Relaxed structures from a DFT study of Al on C's site in Si2CN4 (Aea2)

They can include metastable forms and reference structures, such as a clean host or a free molecule. Learned potentials proposed many of the starting structures, and made any amorphous part.

A periodic cell (1 Al, 11 C, 48 N and 24 Si atoms, charge +1), relaxed in DD-RSH-CAM:
84
Lattice="10.9346 0 0 5.4673 -6.963 -7.2743 5.4673 6.963 -7.2743" pbc="T T T"
C 16.36 0.053 -14.349
Al 12.102 -0.534 -13.669
N 13.524 -1.019 -12.319
N 19.397 -1.15 -12.077
C 19.153 0.018 -12.001
C 13.677 0.162 -11.939
N 18.914 1.18 -11.893
N 13.648 1.311 -11.738
Si 7.64 -4.132 -9.704
Si 13.121 -4.118 -9.681
Si 10.367 -2.806 -9.696
Si 11.409 2.838 -9.711
Si 16.918 2.782 -9.74
Si 8.69 4.189 -9.715
Si 14.131 4.18 -9.693
Si 15.882 -2.848 -9.645
N 10.727 -1.161 -9.549
C 10.881 0.021 -9.541
C 16.431 -0.032 -9.467
N 16.619 1.147 -9.487
N 11.042 1.202 -9.512
N 16.238 -1.205 -9.408
N 7.469 3.21 -8.962
N 15.623 3.659 -8.982
N 10.19 3.801 -8.953
N 17.074 -3.862 -8.918
N 11.611 -3.735 -8.939
N 8.87 -3.178 -8.937
N 14.36 -3.209 -8.932
N 12.91 3.201 -8.947
Si 11.442 -4.096 -7.264
Si 14.232 -2.87 -7.257
Si 8.722 -2.768 -7.276
Si 13.008 2.733 -7.293
Si 7.718 2.836 -7.318
Si 15.685 3.908 -7.345
Si 10.376 4.206 -7.296
Si 6.056 -4.371 -7.21
N 11.067 -5.734 -7.054
N 8.435 -1.098 -7.108
C 13.618 -0.063 -7.079
C 8.173 0.053 -7.079
N 13.305 1.092 -7.093
N 13.932 -1.209 -7.031
N 7.902 1.22 -7.004
N 10.699 5.837 -7.042
N 6.079 -5.967 -6.843
N 5.916 4.827 -6.641
N 12.956 -3.763 -6.519
N 7.518 -3.666 -6.482
N 15.707 -3.332 -6.515
N 10.237 -3.119 -6.515
N 11.557 3.227 -6.521
N 6.207 3.33 -6.47
N 14.272 3.628 -6.518
N 8.866 3.823 -6.528
Si 13.125 -4.137 -4.857
Si 4.922 -2.838 -4.891
Si 14.16 4.146 -4.863
Si 8.683 4.223 -4.868
Si 7.678 -3.997 -4.837
Si 10.415 -2.725 -4.848
C 5.469 0 -4.755
N 5.68 1.183 -4.77
Si 5.977 2.819 -4.772
Si 11.394 2.903 -4.839
N 5.263 -1.167 -4.726
N 10.802 -1.098 -4.615
C 10.911 0.09 -4.62
N 11.018 1.278 -4.583
N 6.164 -3.718 -4.082
N 11.612 -3.737 -4.105
N 3.415 -3.175 -4.098
N 8.889 -3.054 -4.09
N 7.47 3.299 -4.068
N 12.896 3.29 -4.083
N 4.712 3.726 -4.08
N 10.179 3.904 -4.09
N 2.653 1.208 -2.392
C 2.748 0.03 -2.286
N 7.957 1.183 -2.269
C 8.193 0.02 -2.179
N 2.852 -1.156 -2.127
N 8.422 -1.151 -2.052

A periodic cell (12 C, 48 N and 24 Si atoms), relaxed in DD-RSH-CAM:
84
Lattice="10.9346 0 0 5.4673 -6.963 -7.2743 5.4673 6.963 -7.2743" pbc="T T T"
C 10.936 -0.012 -14.331
C 16.398 -0.001 -14.336
N 13.854 -1.184 -11.883
N 19.319 -1.178 -11.894
C 13.666 -0.007 -11.904
C 19.13 -0.001 -11.916
N 13.478 1.17 -11.884
N 18.94 1.176 -11.899
Si 7.666 -4.155 -9.686
Si 13.138 -4.146 -9.68
Si 10.398 -2.823 -9.679
Si 15.873 -2.824 -9.685
Si 11.462 2.813 -9.681
Si 16.929 2.811 -9.68
Si 8.725 4.138 -9.682
Si 14.196 4.144 -9.68
N 10.724 -1.179 -9.461
N 16.224 -1.186 -9.468
C 10.928 -0.005 -9.483
C 16.401 -0.007 -9.49
N 11.131 1.169 -9.464
N 16.577 1.172 -9.471
N 11.634 -3.761 -8.922
N 17.098 -3.772 -8.926
N 8.898 -3.219 -8.923
N 14.369 -3.202 -8.924
N 7.499 3.192 -8.922
N 12.964 3.202 -8.923
N 10.229 3.755 -8.926
N 15.7 3.754 -8.923
Si 5.996 -4.158 -7.259
Si 11.472 -4.148 -7.254
Si 8.726 -2.832 -7.258
Si 14.202 -2.814 -7.257
Si 7.669 2.805 -7.255
Si 13.133 2.82 -7.256
Si 10.392 4.146 -7.26
Si 15.873 4.135 -7.255
C 8.195 -0.015 -7.062
C 13.668 0.003 -7.06
N 5.648 -5.797 -7.039
N 11.179 -5.797 -7.037
N 8.372 -1.193 -7.045
N 13.882 -1.169 -7.045
N 8.018 1.165 -7.038
N 13.454 1.176 -7.033
N 5.289 5.773 -7.033
N 10.682 5.796 -7.045
N 7.499 -3.776 -6.498
N 12.97 -3.748 -6.496
N 10.23 -3.217 -6.499
N 15.703 -3.213 -6.5
N 6.163 3.186 -6.497
N 11.632 3.217 -6.5
N 8.899 3.745 -6.494
N 14.368 3.756 -6.499
Si 7.669 -4.154 -4.83
Si 13.138 -4.144 -4.833
Si 4.937 -2.824 -4.834
Si 10.401 -2.823 -4.834
Si 5.993 2.812 -4.826
Si 11.462 2.816 -4.837
Si 8.725 4.139 -4.831
Si 14.195 4.144 -4.833
N 5.269 -1.18 -4.627
N 10.737 -1.179 -4.632
C 5.464 -0.004 -4.629
C 10.931 -0.003 -4.648
N 5.658 1.172 -4.588
N 11.123 1.173 -4.625
N 6.165 -3.766 -4.074
N 11.635 -3.76 -4.071
N 3.436 -3.208 -4.073
N 8.899 -3.207 -4.072
N 7.495 3.2 -4.07
N 12.965 3.2 -4.078
N 4.761 3.755 -4.072
N 10.231 3.754 -4.076
N 2.91 -1.188 -2.19
N 8.388 -1.178 -2.187
C 2.724 -0.011 -2.216
C 8.204 0 -2.21
N 2.536 1.166 -2.201
N 8.02 1.178 -2.193

A periodic cell (1 Al, 11 C, 48 N and 24 Si atoms, charge +3, net moment 2 μB), relaxed in HSE06:
84
Lattice="10.9346 0 0 5.4673 -6.963 -7.2743 5.4673 6.963 -7.2743" pbc="T T T"
C 16.169 0.094 -14.367
N 13.677 -1.127 -12.315
C 13.577 0.061 -11.976
N 19.286 -1.11 -11.864
C 19.137 0.079 -11.902
N 18.983 1.269 -11.89
N 13.48 1.222 -11.81
Si 7.649 -4.141 -9.774
Si 13.13 -4.116 -9.698
Si 10.383 -2.799 -9.724
Si 15.819 -2.759 -9.743
Si 11.436 2.82 -9.689
Si 16.872 2.822 -9.738
Si 8.661 4.115 -9.684
Si 14.182 4.211 -9.689
C 16.381 0.011 -9.495
N 16.472 1.2 -9.514
N 10.668 -1.166 -9.413
N 16.288 -1.187 -9.425
C 10.868 0.018 -9.438
N 11.067 1.202 -9.413
N 17.054 -3.779 -8.98
N 11.612 -3.75 -8.963
N 8.884 -3.277 -8.959
N 14.325 -3.089 -8.967
N 7.47 3.096 -8.967
N 12.946 3.237 -8.966
N 10.206 3.824 -8.969
N 15.694 3.805 -8.959
Si 11.484 -4.081 -7.294
Si 6.051 -3.687 -7.32
Si 8.755 -2.843 -7.305
Si 14.14 -2.695 -7.299
Si 7.595 2.671 -7.307
Si 13.132 2.93 -7.287
Si 15.934 4.11 -7.285
Si 10.348 4.22 -7.323
N 11.149 -5.782 -7.057
N 8.276 -1.245 -7.076
N 10.116 5.956 -7.087
N 6.385 6.709 -7.129
N 13.842 -1.068 -7.024
C 8.241 -0.048 -7.05
C 13.635 0.118 -7.017
N 8.213 1.152 -6.972
N 13.425 1.298 -6.959
Al 8.04 5.733 -7.049
N 5.913 5.551 -6.934
N 8.723 3.895 -6.621
N 14.37 3.909 -6.56
N 7.504 -3.808 -6.519
N 12.97 -3.704 -6.535
N 10.226 -3.202 -6.525
N 15.667 -3.126 -6.508
N 6.088 2.969 -6.542
N 11.601 3.385 -6.544
Si 13.101 -4.085 -4.857
Si 10.378 -2.745 -4.859
Si 11.434 2.901 -4.894
Si 8.659 4.154 -4.853
Si 14.195 4.239 -4.875
Si 7.63 -4.068 -4.801
Si 4.894 -2.764 -4.795
Si 5.947 2.789 -4.835
N 10.739 -1.104 -4.692
C 10.888 0.086 -4.714
N 11.037 1.28 -4.695
N 5.322 -1.171 -4.565
C 5.47 0.017 -4.519
N 5.62 1.198 -4.402
N 6.098 -3.783 -4.101
N 11.587 -3.723 -4.118
N 3.355 -3.075 -4.092
N 8.856 -3.109 -4.105
N 7.468 3.223 -4.103
N 12.947 3.251 -4.139
N 4.756 3.817 -4.123
N 10.189 3.867 -4.148
N 2.456 1.103 -2.378
C 2.589 -0.048 -2.171
C 8.231 0.06 -2.162
N 8.374 -1.129 -2.122
N 8.088 1.251 -2.142
N 2.719 -1.236 -1.796

A periodic cell (1 Al, 11 C, 48 N and 24 Si atoms, charge +3), relaxed in DD-RSH-CAM:
84
Lattice="10.9346 0 0 5.4673 -6.963 -7.2743 5.4673 6.963 -7.2743" pbc="T T T"
C 16.17 0.086 -14.378
N 13.678 -1.125 -12.344
C 13.567 0.062 -12.027
N 19.313 -1.108 -11.892
C 19.128 0.07 -11.925
N 13.444 1.215 -11.876
N 18.939 1.247 -11.916
Si 7.648 -4.122 -9.746
Si 13.127 -4.118 -9.686
Si 10.387 -2.792 -9.711
Si 15.809 -2.751 -9.738
Si 11.439 2.825 -9.681
Si 16.878 2.826 -9.732
Si 8.664 4.117 -9.669
Si 14.182 4.21 -9.677
N 16.233 -1.163 -9.469
C 10.886 0.021 -9.468
C 16.363 0.025 -9.524
N 16.488 1.203 -9.538
N 10.662 -1.151 -9.444
N 11.112 1.192 -9.45
N 17.068 -3.717 -8.955
N 11.618 -3.733 -8.944
N 8.894 -3.271 -8.942
N 14.333 -3.116 -8.949
N 7.457 3.128 -8.943
N 12.937 3.261 -8.946
N 10.197 3.798 -8.949
N 15.687 3.782 -8.94
Si 11.479 -4.091 -7.283
Si 6.049 -3.625 -7.303
Si 8.774 -2.828 -7.293
Si 14.132 -2.7 -7.292
Si 7.599 2.693 -7.288
Si 13.117 2.914 -7.278
Si 15.906 4.059 -7.27
Si 10.358 4.214 -7.308
N 6.138 5.456 -7.169
N 11.136 -5.791 -7.075
N 8.338 -1.221 -7.095
N 13.845 -1.068 -7.054
C 8.249 -0.036 -7.069
Al 8.002 5.71 -7.081
N 10.142 5.945 -7.094
N 6.308 6.668 -7.073
C 13.619 0.106 -7.046
N 8.16 1.152 -6.996
N 13.393 1.276 -6.993
N 8.753 3.874 -6.605
N 7.494 -3.74 -6.502
N 12.963 -3.7 -6.52
N 10.228 -3.214 -6.503
N 15.654 -3.107 -6.484
N 6.096 2.99 -6.506
N 11.606 3.378 -6.521
N 14.361 3.871 -6.529
Si 11.431 2.89 -4.877
Si 8.659 4.155 -4.854
Si 14.187 4.227 -4.852
Si 7.632 -4.058 -4.8
Si 13.101 -4.092 -4.848
Si 4.891 -2.756 -4.775
Si 10.383 -2.747 -4.846
Si 5.949 2.785 -4.809
N 10.705 -1.098 -4.692
C 10.883 0.081 -4.711
N 11.061 1.263 -4.693
N 5.282 -1.156 -4.554
C 5.454 0.022 -4.508
N 5.625 1.193 -4.401
N 6.115 -3.75 -4.084
N 11.604 -3.698 -4.099
N 3.365 -3.109 -4.069
N 8.873 -3.14 -4.081
N 7.465 3.239 -4.085
N 12.934 3.261 -4.11
N 4.749 3.804 -4.105
N 10.175 3.839 -4.131
N 2.43 1.118 -2.335
N 8.406 -1.12 -2.153
C 2.606 -0.025 -2.154
C 8.231 0.058 -2.185
N 8.057 1.237 -2.169
N 2.763 -1.211 -1.813

A periodic cell (1 Al, 11 C, 48 N and 24 Si atoms, charge +2, net moment 1 μB), relaxed in DD-RSH-CAM:
84
Lattice="10.9346 0 0 5.4673 -6.963 -7.2743 5.4673 6.963 -7.2743" pbc="T T T"
N 11.78 -0.063 -14.405
C 16.291 0.066 -14.362
N 13.716 -1.106 -12.355
C 13.583 0.073 -12.028
N 19.313 -1.103 -11.875
C 19.136 0.075 -11.913
N 18.951 1.255 -11.902
N 13.456 1.219 -11.837
Si 7.655 -4.136 -9.754
Si 13.114 -4.112 -9.7
Si 10.379 -2.799 -9.713
Si 15.813 -2.775 -9.733
Si 11.437 2.823 -9.678
Si 16.862 2.835 -9.712
Si 8.668 4.131 -9.658
Si 14.179 4.207 -9.676
N 10.664 -1.156 -9.457
N 16.225 -1.174 -9.491
C 10.879 0.018 -9.478
C 16.37 0.013 -9.525
N 11.097 1.191 -9.456
N 16.512 1.19 -9.521
N 17.064 -3.766 -8.968
N 11.612 -3.73 -8.942
N 8.882 -3.26 -8.94
N 14.33 -3.133 -8.947
N 7.457 3.136 -8.95
N 12.932 3.258 -8.944
N 10.197 3.79 -8.949
N 15.672 3.793 -8.938
Si 11.469 -4.098 -7.276
Si 6.019 -3.84 -7.298
Si 8.743 -2.833 -7.288
Si 14.143 -2.728 -7.285
Si 7.586 2.706 -7.292
Si 13.14 2.913 -7.276
Si 10.366 4.213 -7.306
Si 15.941 4.204 -7.27
N 11.179 -5.772 -7.062
N 8.326 -1.217 -7.075
N 13.88 -1.084 -7.054
C 8.236 -0.031 -7.064
C 13.663 0.094 -7.055
N 10.372 5.903 -7.074
N 8.154 1.16 -7.007
N 13.45 1.265 -7.014
N 5.952 5.579 -7.013
Al 7.756 5.71 -7.05
N 8.738 3.902 -6.616
N 7.487 -3.778 -6.499
N 12.947 -3.684 -6.506
N 10.211 -3.209 -6.508
N 15.661 -3.173 -6.489
N 6.085 3.016 -6.534
N 11.6 3.32 -6.532
N 14.368 3.887 -6.543
Si 11.434 2.878 -4.88
Si 8.664 4.169 -4.867
Si 14.19 4.232 -4.871
Si 7.629 -4.07 -4.795
Si 13.093 -4.087 -4.837
Si 4.888 -2.77 -4.787
Si 10.372 -2.758 -4.848
Si 5.946 2.805 -4.844
N 10.708 -1.109 -4.688
C 10.89 0.068 -4.694
N 11.074 1.249 -4.665
N 5.264 -1.157 -4.598
C 5.462 0.019 -4.561
N 5.662 1.186 -4.467
N 6.112 -3.751 -4.078
N 11.587 -3.713 -4.092
N 3.36 -3.097 -4.063
N 8.861 -3.131 -4.086
N 7.454 3.267 -4.096
N 12.935 3.265 -4.115
N 4.734 3.781 -4.101
N 10.174 3.822 -4.133
N 2.482 1.114 -2.342
N 8.383 -1.12 -2.171
C 8.21 0.057 -2.209
N 8.031 1.237 -2.208
C 2.624 -0.025 -2.111
N 2.771 -1.21 -1.758

A periodic cell (1 Al, 11 C, 48 N and 24 Si atoms, charge +2, atomic moments summing to 0.7 μB), relaxed in r2SCAN:
84
Lattice="10.9346 0 0 5.4673 -6.963 -7.2743 5.4673 6.963 -7.2743" pbc="T T T"
C 16.256 0.101 -14.33
N 13.659 -1.117 -12.365
C 13.578 0.049 -11.93
C 19.153 0.115 -11.875
N 19.016 1.314 -11.878
N 19.298 -1.081 -11.812
N 13.486 1.196 -11.649
Si 7.625 -4.166 -9.785
Si 13.108 -4.088 -9.697
Si 10.333 -2.806 -9.693
Si 15.868 -2.831 -9.684
Si 11.451 2.816 -9.672
Si 16.86 2.828 -9.716
Si 8.69 4.13 -9.683
Si 14.176 4.217 -9.696
C 16.408 -0.018 -9.468
N 16.46 1.192 -9.467
N 10.623 -1.169 -9.393
N 16.354 -1.229 -9.419
C 10.844 0.018 -9.406
N 11.063 1.205 -9.362
N 17.029 -3.971 -8.974
N 11.583 -3.746 -8.96
N 14.328 -3.102 -8.963
N 7.479 3.118 -8.975
N 12.974 3.215 -8.956
N 10.228 3.831 -8.966
N 15.711 3.889 -8.963
N 8.823 -3.269 -8.949
Si 5.98 -4.415 -7.289
Si 11.449 -4.052 -7.279
Si 8.635 -2.9 -7.278
Si 14.217 -2.766 -7.277
Si 7.587 2.714 -7.303
Si 13.174 2.916 -7.274
Si 10.368 4.231 -7.314
Si 15.929 4.355 -7.301
N 6.393 -6.734 -7.146
N 5.897 5.885 -7.099
N 10.294 5.936 -7.052
N 11.161 -5.729 -7.005
N 8.15 -1.284 -7.027
N 14.036 -1.093 -6.995
C 8.1 -0.079 -7.021
C 13.788 0.096 -6.996
N 8.051 1.136 -6.957
Al 7.786 5.804 -7.048
N 13.556 1.287 -6.941
N 11.609 3.331 -6.554
N 8.746 3.899 -6.624
N 14.364 3.993 -6.565
N 7.488 -3.992 -6.518
N 12.932 -3.642 -6.519
N 15.687 -3.406 -6.528
N 10.171 -3.17 -6.532
N 6.105 3.204 -6.548
Si 4.928 -2.84 -4.879
Si 10.351 -2.75 -4.865
Si 5.936 2.837 -4.866
Si 11.425 2.905 -4.893
Si 8.671 4.157 -4.866
Si 14.18 4.266 -4.866
Si 7.632 -4.121 -4.803
Si 13.093 -4.043 -4.85
N 5.364 -1.208 -4.782
N 10.724 -1.11 -4.673
C 5.502 -0.008 -4.719
C 10.874 0.087 -4.696
N 11.025 1.286 -4.666
N 5.655 1.186 -4.606
N 6.11 -3.81 -4.081
N 11.566 -3.725 -4.109
N 8.836 -3.116 -4.108
N 3.375 -3.038 -4.099
N 7.456 3.252 -4.102
N 12.934 3.274 -4.147
N 4.732 3.813 -4.103
N 10.189 3.87 -4.128
N 2.572 1.102 -2.473
C 2.667 -0.041 -2.176
C 8.186 0.066 -2.19
N 8.062 1.265 -2.184
N 8.311 -1.132 -2.129
N 2.753 -1.22 -1.745
